Relaxed structures: Mg8Au3Sn2

Films of Mg8Au3Sn2 were cut with (010) or (110) faces. Each has the bulk's composition, and bare surfaces. Indices refer to the conventional cell of the ordered crystal (Cmmm). The in-plane lattice was held at the bulk's, and all atoms relaxed.

Mg8Au3Sn2 (Cmmm), relaxed in PBEsol:
{"group": "Cmmm", "cell": {"a": 9.163, "b": 13.667, "c": 4.58}, "sites": [["Au", "2c", 0, 0.5, 0.5], ["Au", "4g", 0.2446, 0.5, 0], ["Mg", "4i", 0, 0.1123, 0], ["Mg", "4i", 0, 0.3759, 0], ["Mg", "8q", 0.2496, 0.381, 0.5], ["Sn", "4j", 0, 0.2433, 0.5]]}

The (010) surface of Mg8Au3Sn2 (Cmmm), 13.7 Å film, relaxed in r2SCAN:
26
Lattice="4.6011 0 0 0 9.2039 0 0 0 26.4693" pbc="T T F"
Sn 2.301 4.602 6.383
Mg 0 4.602 8.219
Mg 0 0 8.293
Mg 2.301 2.434 8.306
Mg 2.301 6.77 8.306
Au 2.301 0 9.684
Au 0 2.277 9.846
Au 0 6.927 9.846
Mg 0 4.602 11.357
Mg 0 0 11.522
Mg 2.301 2.277 11.46
Mg 2.301 6.927 11.46
Sn 2.301 4.602 13.153
Sn 2.301 0 13.317
Mg 0 4.602 14.947
Mg 2.301 2.325 15.01
Mg 2.301 6.879 15.01
Mg 0 0 15.113
Au 0 2.325 16.623
Au 0 6.879 16.623
Au 2.301 4.602 16.785
Mg 0 0 18.25
Mg 2.301 2.168 18.164
Mg 0 4.602 18.176
Mg 2.301 7.036 18.164
Sn 2.301 0 20.086

The (010) surface of Mg8Au3Sn2 (Cmmm), 13.7 Å film, relaxed in PBEsol:
26
Lattice="4.5801 0 0 0 9.1629 0 0 0 26.4693" pbc="T T F"
Sn 2.29 4.581 6.364
Mg 0 4.581 8.225
Mg 0 0 8.258
Mg 2.29 2.422 8.294
Mg 2.29 6.741 8.294
Au 2.29 0 9.708
Au 0 2.247 9.836
Au 0 6.916 9.836
Mg 0 4.581 11.344
Mg 0 0 11.525
Mg 2.29 2.274 11.454
Mg 2.29 6.889 11.454
Sn 2.29 4.581 13.158
Sn 2.29 0 13.312
Mg 0 4.581 14.944
Mg 2.29 2.307 15.015
Mg 2.29 6.856 15.015
Mg 0 0 15.125
Au 0 2.334 16.634
Au 0 6.829 16.634
Au 2.29 4.581 16.761
Mg 0 0 18.245
Mg 2.29 2.16 18.176
Mg 0 4.581 18.211
Mg 2.29 7.003 18.176
Sn 2.29 0 20.105

The (110) surface of Mg8Au3Sn2 (Cmmm), 7.6 Å film, relaxed in r2SCAN:
13
Lattice="4.6011 0 0 0 8.2417 0 0 0 18.8936" pbc="T T F"
Mg 0 1.091 6.823
Mg 2.301 5.801 6.762
Sn 2.301 2.739 7.055
Au 0 6.903 7.887
Mg 0 4.144 8.252
Mg 2.301 0.145 8.72
Au 2.301 5.686 9.447
Mg 2.301 2.984 10.174
Mg 0 7.227 10.642
Au 0 4.468 11.007
Sn 2.301 0.391 11.838
Mg 0 2.039 12.07
Mg 2.301 5.57 12.131

The (110) surface of Mg8Au3Sn2 (Cmmm), 7.6 Å film, relaxed in PBEsol:
13
Lattice="4.5801 0 0 0 8.2278 0 0 0 18.8936" pbc="T T F"
Mg 0 1.057 6.828
Mg 2.29 5.826 6.757
Sn 2.29 2.736 7.022
Au 0 6.875 7.924
Mg 0 4.127 8.238
Mg 2.29 0.156 8.744
Au 2.29 5.676 9.447
Mg 2.29 2.968 10.15
Mg 0 7.225 10.655
Au 0 4.477 10.97
Sn 2.29 0.388 11.871
Mg 0 2.067 12.066
Mg 2.29 5.526 12.136
